Relaxed structures: YSc4InN6

In YSc4InN6, every In atom was replaced by Al or Ga. Each began in the structure of YSc4InN6, and the atoms and the lattice relaxed within its symmetry.

YSc4AlN6 (Cm), relaxed in r2SCAN (VASP):
{"group": "Cm", "cell": {"a": 13.897, "b": 3.204, "c": 6.402, "beta": 103.19}, "sites": [["Al", "2a", 0.328, 0, 0.6677], ["N", "2a", 0.1695, 0, 0.0833], ["N", "2a", 0.1769, 0, 0.5898], ["N", "2a", 0.329, 0.5, 0.4248], ["N", "2a", 0.3321, 0.5, 0.903], ["N", "2a", 0.4962, 0, 0.7608], ["N", "2a", 0.4983, 0, 0.2383], ["Sc", "2a", 0.1707, 0.5, 0.8361], ["Sc", "2a", 0.1707, 0.5, 0.3345], ["Sc", "2a", 0.3322, 0, 0.1612], ["Sc", "2a", 0.4979, 0.5, 0.9969], ["Y", "2a", 0.4986, 0.5, 0.5036]]}

YSc4AlN6 (Cm), relaxed in PBEsol (VASP):
{"group": "Cm", "cell": {"a": 13.807, "b": 3.182, "c": 6.355, "beta": 103.16}, "sites": [["Al", "2a", 0.1715, 0.5, 0.3325], ["N", "2a", 0.0015, 0.5, 0.7619], ["N", "2a", 0.0029, 0.5, 0.2386], ["N", "2a", 0.1678, 0, 0.0957], ["N", "2a", 0.1709, 0, 0.5761], ["N", "2a", 0.3239, 0.5, 0.4108], ["N", "2a", 0.3307, 0.5, 0.9166], ["Sc", "2a", 0.0019, 0, 0.0023], ["Sc", "2a", 0.168, 0.5, 0.8392], ["Sc", "2a", 0.3297, 0, 0.6658], ["Sc", "2a", 0.3299, 0, 0.1639], ["Y", "2a", 0.0012, 0, 0.4966]]}

YSc4GaN6 (Cm), relaxed in PBEsol (VASP):
{"group": "Cm", "cell": {"a": 13.96, "b": 3.194, "c": 6.357, "beta": 102.74}, "sites": [["Ga", "2a", 0.1768, 0.5, 0.3354], ["N", "2a", 0.0006, 0.5, 0.761], ["N", "2a", 0.1664, 0, 0.0919], ["N", "2a", 0.1715, 0, 0.5847], ["N", "2a", 0.3279, 0.5, 0.4134], ["N", "2a", 0.3295, 0.5, 0.9139], ["N", "2a", 0.4922, 0, 0.232], ["Sc", "2a", 0.0004, 0, 0.0003], ["Sc", "2a", 0.1687, 0.5, 0.8411], ["Sc", "2a", 0.3313, 0, 0.6676], ["Sc", "2a", 0.3316, 0, 0.164], ["Y", "2a", 0.0031, 0, 0.4947]]}

YSc4GaN6 (Cm), held on the lattice of YSc4InN6, relaxed in r2SCAN (VASP):
{"group": "Cm", "cell": {"a": 14.175, "b": 3.262, "c": 6.512, "beta": 103.05}, "sites": [["Ga", "2a", 0.3218, 0, 0.6734], ["N", "2a", 0.0075, 0.5, 0.7669], ["N", "2a", 0.1707, 0, 0.085], ["N", "2a", 0.1733, 0, 0.5867], ["N", "2a", 0.3285, 0.5, 0.4074], ["N", "2a", 0.3331, 0.5, 0.9028], ["N", "2a", 0.499, 0, 0.239], ["Sc", "2a", 0.1681, 0.5, 0.8376], ["Sc", "2a", 0.1703, 0.5, 0.3335], ["Sc", "2a", 0.3315, 0, 0.1635], ["Sc", "2a", 0.4995, 0.5, 0.9993], ["Y", "2a", 0.4967, 0.5, 0.5051]]}

YSc4GaN6 (Cm), held on the lattice of YSc4InN6, relaxed in PBEsol (VASP):
{"group": "Cm", "cell": {"a": 14.076, "b": 3.239, "c": 6.462, "beta": 103.01}, "sites": [["Ga", "2a", 0.3224, 0, 0.6693], ["N", "2a", 0.0078, 0.5, 0.7673], ["N", "2a", 0.1705, 0, 0.0855], ["N", "2a", 0.1726, 0, 0.5866], ["N", "2a", 0.3285, 0.5, 0.4098], ["N", "2a", 0.3333, 0.5, 0.9067], ["N", "2a", 0.4994, 0, 0.239], ["Sc", "2a", 0.1681, 0.5, 0.837], ["Sc", "2a", 0.1695, 0.5, 0.3328], ["Sc", "2a", 0.3313, 0, 0.161], ["Sc", "2a", 0.4997, 0.5, 0.9999], ["Y", "2a", 0.4968, 0.5, 0.5052]]}
